Relaxed structures: Zn2SnSiSbP3

In Zn2SnSiSbP3, every Sn atom was replaced by Ge or Pb. Each began in the structure of Zn2SnSiSbP3, and the atoms and the lattice relaxed within its symmetry.

Zn2SnSiSbP3 (P1), relaxed in r2SCAN:
8
Lattice="-2.851 2.8134 5.6099 2.8078 -2.8661 5.6147 2.8633 2.8783 -5.6364" pbc="T T T"
P 4.304 1.319 -1.527
P 1.32 1.432 1.477
Zn 2.729 -0.138 2.713
Si 0.106 2.919 2.724
Sb -1.5 1.528 4.124
Zn 2.691 -2.748 5.737
Sn 0.069 -0.115 5.656
P 1.529 1.389 7.086

Zn2SnSiSbP3 (P1), relaxed in r2SCAN+rVV10:
8
Lattice="-2.8408 2.8032 5.5907 2.7983 -2.8551 5.5955 2.8532 2.8675 -5.6169" pbc="T T T"
P 4.293 1.314 -1.521
P 1.316 1.422 1.472
Zn 2.719 -0.137 2.701
Si 0.106 2.908 2.716
Sb -1.498 1.522 4.111
Sn 0.07 -0.115 5.637
Zn 2.68 -2.737 5.719
P 1.523 1.388 7.063

Zn2GeSiSbP3 (P1), relaxed in r2SCAN:
8
Lattice="-2.7869 2.7592 5.4488 2.7707 -2.838 5.4801 2.7925 2.8439 -5.4882" pbc="T T T"
P 4.153 1.377 -1.412
P 1.382 1.469 1.382
Zn 2.667 -0.143 2.634
Si 0.104 2.874 2.645
Sb -1.396 1.406 4.062
Ge 0.087 -0.127 5.516
Zn 2.658 -2.72 5.593
P 1.437 1.282 6.846

Zn2PbSiSbP3 (P1), relaxed in PBEsol:
8
Lattice="-2.8522 2.8117 5.6717 2.7938 -2.8518 5.6625 2.8816 2.8811 -5.6921" pbc="T T T"
P 4.373 1.28 -1.578
Zn 5.551 0.152 0.123
P 1.292 1.389 1.525
Zn 2.73 -0.142 2.735
Si 0.122 2.921 2.755
Sb -1.563 1.584 4.123
Pb 0.051 -0.1 5.693
P 1.56 1.447 7.188

Zn2PbSiSbP3 (P1), relaxed in r2SCAN+rVV10:
8
Lattice="-2.862 2.822 5.6714 2.8052 -2.8604 5.6622 2.8838 2.882 -5.691" pbc="T T T"
P 4.368 1.28 -1.578
Zn 5.568 0.14 0.112
P 1.287 1.401 1.524
Zn 2.738 -0.137 2.739
Si 0.115 2.928 2.753
Sb -1.55 1.582 4.132
Pb 0.054 -0.102 5.696
P 1.563 1.442 7.188

Zn2GeSiSbP3 (P1), held on the lattice of Zn2SnSiSbP3, relaxed in r2SCAN:
8
Lattice="-2.8513 2.8133 5.6103 2.8081 -2.8663 5.6152 2.8636 2.8785 -5.637" pbc="T T T"
P 4.225 1.399 -1.459
P 1.402 1.505 1.422
Zn 2.719 -0.135 2.713
Si 0.102 2.924 2.723
Sb -1.423 1.441 4.176
Zn 2.7 -2.751 5.72
Ge 0.072 -0.114 5.667
P 1.449 1.315 7.031

Zn2GeSiSbP3 (P1), held on the lattice of Zn2SnSiSbP3, relaxed in PBEsol:
8
Lattice="-2.8347 2.7963 5.5871 2.7902 -2.8482 5.5908 2.8508 2.8643 -5.6133" pbc="T T T"
P 4.22 1.393 -1.453
P 1.397 1.485 1.416
Zn 2.7 -0.138 2.693
Si 0.106 2.909 2.714
Sb -1.43 1.435 4.156
Ge 0.073 -0.114 5.641
Zn 2.679 -2.729 5.706
P 1.442 1.323 7.002
